Monoclinic Sn2Se2S from first principles

This crystal was modelled from Sn2Te3 (R-3m) by replacing Te by Se, then replacing 33.3% of the Se by S in an ordered pattern.

How was it computed?
The geometry is from rVV10 (420 eV cutoff) under symmetry constraints. Single-point runs followed with the hybrid HSE06.

Computing times, on virtual CPUs of a shared AMD EPYC server
Method | k-points | One run
rVV10 | 11×6×5 | 3.7 min on 1 CPU
r2SCAN+rVV10 | 11×6×5 | 2.2 min on 2 CPUs
HSE06 | 10×6×5 | 1.7 min on 16 CPUs
One run is the wall time to compute the 10-atom cell from scratch, at fixed geometry with those k-points, plus any analysis of its bands, orbitals and charges, which differs between methods.

The formation energy's elemental references include the S8 molecule. HSE06 tends to make a metal's bands too wide and its moments too large, so a GGA is often nearer to measurement. The density of states is a broadened average over interpolated bands, and can be 20% or more from the value at the Fermi level itself. The geometry comes from the rVV10 functional, which tends to make lattice constants too large, by up to about 3%.

Where are the atoms?
data_Sn2Se2S
_symmetry_space_group_name_H-M 'Pm'
_symmetry_Int_Tables_number 6
_cell_length_a 7.019
_cell_length_b 4.052
_cell_length_c 9.461
_cell_angle_alpha 90
_cell_angle_beta 103.78
_cell_angle_gamma 90
loop_
_atom_site_label
_atom_site_fract_x
_atom_site_fract_y
_atom_site_fract_z
Sn1 0.9018 0.5 0.1897
Sn2 0.396 0 0.1987
Sn3 0.5955 0 0.7958
Sn4 0.1011 0.5 0.8015
S1 0.002 0 0.0062
Se1 0.502 0.5 0.0028
S2 0.2193 0 0.6534
Se2 0.7111 0.5 0.6304
Se3 0.2826 0.5 0.3636
Se4 0.7886 0 0.358

What is known of its stability?
At 0 K, rVV10 finds no imaginary vibration at the zone centre. Its rVV10 energy of mixing from Sn2Se3 and Sn2S3 in the R-3m structure is +4 meV/atom.

What does the calculation predict?
Property | Method and value
Formation energy (eV/atom) | rVV10 gives −0.413
Volume per atom (Å³) | rVV10 gives 26.13
Density of states within 0.4 eV of E_F (states/eV per atom) | rVV10 gives 0.47, HSE06 gives 0.36

It has no band gap in rVV10, and the states at the Fermi level are mainly Se p and Sn s. It has none in HSE06 either.